Relaxed structures: Mo3Pt

In Mo3Pt, one Mo atom in 24 was replaced by Ti, Mn or Fe. All runs used one cell of 32 atoms, in which the atoms and the lattice relaxed.

Ti substituting for Mo in Mo3Pt (Pm-3n), 1 in 24, relaxed in r2SCAN:
{"group": "I-4m2", "cell": {"a": 9.978, "c": 9.963}, "sites": [["Mo", "2a", 0, 0, 0], ["Mo", "2b", 0, 0, 0.5], ["Mo", "2c", 0, 0.5, 0.25], ["Mo", "4e", 0, 0, 0.2487], ["Mo", "4f", 0, 0.5, 0.0006], ["Mo", "16j", 0.1247, 0.2449, 0.1244], ["Mo", "16j", 0.1247, 0.2439, 0.6234], ["Pt", "8i", 0, 0.2556, 0.3744], ["Pt", "8i", 0, 0.2589, 0.8715], ["Ti", "2d", 0, 0.5, 0.75]]}

Ti substituting for Mo in Mo3Pt (Pm-3n), 1 in 24, relaxed in PBEsol:
{"group": "I-4m2", "cell": {"a": 9.92, "c": 9.902}, "sites": [["Mo", "2a", 0, 0, 0], ["Mo", "2b", 0, 0, 0.5], ["Mo", "2c", 0, 0.5, 0.25], ["Mo", "4e", 0, 0, 0.249], ["Mo", "4f", 0, 0.5, 0.0001], ["Mo", "16j", 0.1247, 0.2453, 0.6236], ["Mo", "16j", 0.1249, 0.2467, 0.1244], ["Pt", "8i", 0, 0.2537, 0.3746], ["Pt", "8i", 0, 0.2567, 0.8719], ["Ti", "2d", 0, 0.5, 0.75]]}

Ti substituting for Mo in Mo3Pt (Pm-3n), 1 in 24, relaxed in HSE06:
{"group": "I-4m2", "cell": {"a": 9.941, "c": 9.906}, "sites": [["Mo", "2a", 0, 0, 0], ["Mo", "2b", 0, 0, 0.5], ["Mo", "2c", 0, 0.5, 0.25], ["Mo", "4e", 0, 0, 0.2485], ["Mo", "4f", 0, 0.5, 0.0008], ["Mo", "16j", 0.1248, 0.2408, 0.125], ["Mo", "16j", 0.1253, 0.2404, 0.6236], ["Pt", "8i", 0, 0.2603, 0.3747], ["Pt", "8i", 0, 0.2628, 0.8723], ["Ti", "2d", 0, 0.5, 0.75]]}

Mn substituting for Mo in Mo3Pt (Pm-3n), 1 in 24, spin-polarized, relaxed in r2SCAN:
{"group": "I-4m2", "cell": {"a": 9.956, "c": 9.966}, "sites": [["Mn", "2a", 0, 0, 0], ["Mo", "2b", 0, 0, 0.5], ["Mo", "2c", 0, 0.5, 0.25], ["Mo", "2d", 0, 0.5, 0.75], ["Mo", "4e", 0, 0, 0.2516], ["Mo", "4f", 0, 0.5, 0.501], ["Mo", "16j", 0.1243, 0.2514, 0.6259], ["Mo", "16j", 0.1247, 0.252, 0.1252], ["Pt", "8i", 0, 0.244, 0.8804], ["Pt", "8i", 0, 0.2497, 0.3748]]}

Mn substituting for Mo in Mo3Pt (Pm-3n), 1 in 24, spin-polarized, relaxed in PBEsol:
{"group": "I-4m2", "cell": {"a": 9.895, "c": 9.885}, "sites": [["Mn", "2d", 0, 0.5, 0.75], ["Mo", "2a", 0, 0, 0], ["Mo", "2b", 0, 0, 0.5], ["Mo", "2c", 0, 0.5, 0.25], ["Mo", "4e", 0, 0, 0.2494], ["Mo", "4f", 0, 0.5, 0.5024], ["Mo", "16j", 0.1247, 0.2492, 0.1244], ["Mo", "16j", 0.1249, 0.2492, 0.6257], ["Pt", "8i", 0, 0.2502, 0.3757], ["Pt", "8i", 0, 0.2552, 0.8707]]}

Mn substituting for Mo in Mo3Pt (Pm-3n), 1 in 24, spin-polarized, relaxed in HSE06 (doubtful):
{"group": "I-4m2", "cell": {"a": 9.915, "c": 9.935}, "sites": [["Mn", "2a", 0, 0, 0], ["Mo", "2b", 0, 0, 0.5], ["Mo", "2c", 0, 0.5, 0.25], ["Mo", "2d", 0, 0.5, 0.75], ["Mo", "4e", 0, 0, 0.2535], ["Mo", "4f", 0, 0.5, 0], ["Mo", "16j", 0.1232, 0.2523, 0.6259], ["Mo", "16j", 0.1253, 0.2532, 0.1249], ["Pt", "8i", 0, 0.243, 0.8815], ["Pt", "8i", 0, 0.2495, 0.3737]]}

Fe substituting for Mo in Mo3Pt (Pm-3n), 1 in 24, spin-polarized, relaxed in r2SCAN:
{"group": "I-4m2", "cell": {"a": 9.948, "c": 9.963}, "sites": [["Fe", "2a", 0, 0, 0], ["Mo", "2b", 0, 0, 0.5], ["Mo", "2c", 0, 0.5, 0.25], ["Mo", "2d", 0, 0.5, 0.75], ["Mo", "4e", 0, 0, 0.2504], ["Mo", "4f", 0, 0.5, 0.5007], ["Mo", "16j", 0.1242, 0.2508, 0.6258], ["Mo", "16j", 0.1245, 0.2509, 0.1249], ["Pt", "8i", 0, 0.2442, 0.8805], ["Pt", "8i", 0, 0.2506, 0.3744]]}

Fe substituting for Mo in Mo3Pt (Pm-3n), 1 in 24, spin-polarized, relaxed in PBEsol:
{"group": "I-4m2", "cell": {"a": 9.889, "c": 9.879}, "sites": [["Fe", "2d", 0, 0.5, 0.75], ["Mo", "2a", 0, 0, 0], ["Mo", "2b", 0, 0, 0.5], ["Mo", "2c", 0, 0.5, 0.25], ["Mo", "4e", 0, 0, 0.2497], ["Mo", "4f", 0, 0.5, 0.5027], ["Mo", "16j", 0.1246, 0.2506, 0.1245], ["Mo", "16j", 0.1248, 0.2516, 0.6263], ["Pt", "8i", 0, 0.2482, 0.376], ["Pt", "8i", 0, 0.2532, 0.8707]]}

Fe substituting for Mo in Mo3Pt (Pm-3n), 1 in 24, spin-polarized, relaxed in HSE06:
{"group": "I-4m2", "cell": {"a": 9.9, "c": 9.927}, "sites": [["Fe", "2a", 0, 0, 0], ["Mo", "2b", 0, 0, 0.5], ["Mo", "2c", 0, 0.5, 0.25], ["Mo", "2d", 0, 0.5, 0.75], ["Mo", "4e", 0, 0, 0.2525], ["Mo", "4f", 0, 0.5, 0.501], ["Mo", "16j", 0.1235, 0.252, 0.6262], ["Mo", "16j", 0.1245, 0.2523, 0.1258], ["Pt", "8i", 0, 0.2426, 0.8816], ["Pt", "8i", 0, 0.2497, 0.3744]]}
